Relaxed structures: RuNi2Ga3

In RuNi2Ga3, one Ni atom in 8 was replaced by Al, Mn or Au. All runs used one cell of 24 atoms, in which the atoms and the lattice relaxed.

RuNi2Ga3 (P4/mmm), relaxed in PBEsol:
{"group": "P4/mmm", "cell": {"a": 2.992, "c": 8.323}, "sites": [["Ga", "1d", 0.5, 0.5, 0.5], ["Ga", "2h", 0.5, 0.5, 0.1731], ["Ni", "2g", 0, 0, 0.3418], ["Ru", "1a", 0, 0, 0]]}

RuNi2Ga3 (P4/mmm), relaxed in HSE06:
{"group": "P4/mmm", "cell": {"a": 3.005, "c": 8.337}, "sites": [["Ga", "1d", 0.5, 0.5, 0.5], ["Ga", "2h", 0.5, 0.5, 0.1708], ["Ni", "2g", 0, 0, 0.3425], ["Ru", "1a", 0, 0, 0]]}

Al substituting for Ni in RuNi2Ga3 (P4/mmm), 1 in 8, relaxed in r2SCAN:
{"group": "I4mm", "cell": {"a": 6.065, "c": 16.735}, "sites": [["Al", "2a", 0, 0, 0.1677], ["Ga", "8c", 0.2344, 0.2344, 0.584], ["Ga", "8c", 0.2384, 0.2384, 0.7525], ["Ga", "8c", 0.2453, 0.2453, 0.9141], ["Ni", "2a", 0, 0, 0.3169], ["Ni", "2a", 0, 0, 0.6701], ["Ni", "2a", 0, 0, 0.8364], ["Ni", "4b", 0, 0.5, 0.1716], ["Ni", "4b", 0, 0.5, 0.3295], ["Ru", "2a", 0, 0, 0.0165], ["Ru", "2a", 0, 0, 0.4898], ["Ru", "4b", 0, 0.5, 0.499]]}

Al substituting for Ni in RuNi2Ga3 (P4/mmm), 1 in 8, relaxed in PBEsol:
{"group": "I4mm", "cell": {"a": 6.036, "c": 16.784}, "sites": [["Al", "2a", 0, 0, 0.1678], ["Ga", "8c", 0.2341, 0.2341, 0.584], ["Ga", "8c", 0.2381, 0.2381, 0.7526], ["Ga", "8c", 0.2454, 0.2454, 0.9139], ["Ni", "2a", 0, 0, 0.317], ["Ni", "2a", 0, 0, 0.6699], ["Ni", "2a", 0, 0, 0.8371], ["Ni", "4b", 0, 0.5, 0.1713], ["Ni", "4b", 0, 0.5, 0.3299], ["Ru", "2a", 0, 0, 0.017], ["Ru", "2a", 0, 0, 0.4896], ["Ru", "4b", 0, 0.5, 0.4986]]}

Al substituting for Ni in RuNi2Ga3 (P4/mmm), 1 in 8, relaxed in HSE06:
{"group": "I4mm", "cell": {"a": 6.085, "c": 16.693}, "sites": [["Al", "2a", 0, 0, 0.1677], ["Ga", "8c", 0.2332, 0.2332, 0.583], ["Ga", "8c", 0.2368, 0.2368, 0.7528], ["Ga", "8c", 0.2442, 0.2442, 0.9151], ["Ni", "2a", 0, 0, 0.314], ["Ni", "2a", 0, 0, 0.6692], ["Ni", "2a", 0, 0, 0.8377], ["Ni", "4b", 0, 0.5, 0.1719], ["Ni", "4b", 0, 0.5, 0.3293], ["Ru", "2a", 0, 0, 0.0179], ["Ru", "2a", 0, 0, 0.4881], ["Ru", "4b", 0, 0.5, 0.4997]]}

Mn substituting for Ni in RuNi2Ga3 (P4/mmm), 1 in 8, spin-polarized, relaxed in r2SCAN:
{"group": "I4mm", "cell": {"a": 6.034, "c": 16.718}, "sites": [["Ga", "8c", 0.2418, 0.2418, 0.5853], ["Ga", "8c", 0.2449, 0.2449, 0.7512], ["Ga", "8c", 0.2477, 0.2477, 0.9139], ["Mn", "2a", 0, 0, 0.1686], ["Ni", "2a", 0, 0, 0.3263], ["Ni", "2a", 0, 0, 0.6709], ["Ni", "2a", 0, 0, 0.8309], ["Ni", "4b", 0, 0.5, 0.1713], ["Ni", "4b", 0, 0.5, 0.3293], ["Ru", "2a", 0, 0, 0.0075], ["Ru", "2a", 0, 0, 0.4965], ["Ru", "4b", 0, 0.5, 0.4984]]}

Mn substituting for Ni in RuNi2Ga3 (P4/mmm), 1 in 8, spin-polarized, relaxed in PBEsol:
{"group": "I4mm", "cell": {"a": 5.988, "c": 16.735}, "sites": [["Ga", "8c", 0.2449, 0.2449, 0.5863], ["Ga", "8c", 0.2481, 0.2481, 0.9136], ["Ga", "8c", 0.2485, 0.2485, 0.7504], ["Mn", "2a", 0, 0, 0.1693], ["Ni", "2a", 0, 0, 0.3289], ["Ni", "2a", 0, 0, 0.6712], ["Ni", "2a", 0, 0, 0.8291], ["Ni", "4b", 0, 0.5, 0.1707], ["Ni", "4b", 0, 0.5, 0.3295], ["Ru", "2a", 0, 0, 0.0064], ["Ru", "2a", 0, 0, 0.4995], ["Ru", "4b", 0, 0.5, 0.4973]]}

Mn substituting for Ni in RuNi2Ga3 (P4/mmm), 1 in 8, spin-polarized, relaxed in HSE06:
{"group": "I4mm", "cell": {"a": 6.057, "c": 16.735}, "sites": [["Ga", "8c", 0.2405, 0.2405, 0.5837], ["Ga", "8c", 0.2431, 0.2431, 0.7519], ["Ga", "8c", 0.2477, 0.2477, 0.9149], ["Mn", "2a", 0, 0, 0.1679], ["Ni", "2a", 0, 0, 0.3254], ["Ni", "2a", 0, 0, 0.6708], ["Ni", "2a", 0, 0, 0.8315], ["Ni", "4b", 0, 0.5, 0.1718], ["Ni", "4b", 0, 0.5, 0.3292], ["Ru", "2a", 0, 0, 0.0069], ["Ru", "2a", 0, 0, 0.4955], ["Ru", "4b", 0, 0.5, 0.4991]]}

Au substituting for Ni in RuNi2Ga3 (P4/mmm), 1 in 8, relaxed in r2SCAN:
{"group": "I4mm", "cell": {"a": 6.064, "c": 16.82}, "sites": [["Au", "2a", 0, 0, 0.1717], ["Ga", "8c", 0.2383, 0.2383, 0.7532], ["Ga", "8c", 0.2402, 0.2402, 0.5827], ["Ga", "8c", 0.2478, 0.2478, 0.9138], ["Ni", "2a", 0, 0, 0.3285], ["Ni", "2a", 0, 0, 0.6693], ["Ni", "2a", 0, 0, 0.8345], ["Ni", "4b", 0, 0.5, 0.1719], ["Ni", "4b", 0, 0.5, 0.329], ["Ru", "2a", 0, 0, 0.002], ["Ru", "2a", 0, 0, 0.4926], ["Ru", "4b", 0, 0.5, 0.0004]]}

Au substituting for Ni in RuNi2Ga3 (P4/mmm), 1 in 8, relaxed in PBEsol:
{"group": "I4mm", "cell": {"a": 6.045, "c": 16.797}, "sites": [["Au", "2a", 0, 0, 0.1714], ["Ga", "8c", 0.2386, 0.2386, 0.7532], ["Ga", "8c", 0.2402, 0.2402, 0.5829], ["Ga", "8c", 0.2477, 0.2477, 0.9137], ["Ni", "2a", 0, 0, 0.3284], ["Ni", "2a", 0, 0, 0.6692], ["Ni", "2a", 0, 0, 0.8346], ["Ni", "4b", 0, 0.5, 0.1717], ["Ni", "4b", 0, 0.5, 0.3293], ["Ru", "2a", 0, 0, 0.002], ["Ru", "2a", 0, 0, 0.4921], ["Ru", "4b", 0, 0.5, 0.0006]]}

Au substituting for Ni in RuNi2Ga3 (P4/mmm), 1 in 8, relaxed in HSE06:
{"group": "I4mm", "cell": {"a": 6.072, "c": 16.809}, "sites": [["Au", "2a", 0, 0, 0.1719], ["Ga", "8c", 0.2383, 0.2383, 0.7532], ["Ga", "8c", 0.2408, 0.2408, 0.582], ["Ga", "8c", 0.2482, 0.2482, 0.9146], ["Ni", "2a", 0, 0, 0.3282], ["Ni", "2a", 0, 0, 0.6694], ["Ni", "2a", 0, 0, 0.8341], ["Ni", "4b", 0, 0.5, 0.172], ["Ni", "4b", 0, 0.5, 0.3288], ["Ru", "2a", 0, 0, 0.0023], ["Ru", "2a", 0, 0, 0.4937], ["Ru", "4b", 0, 0.5, 0.4998]]}
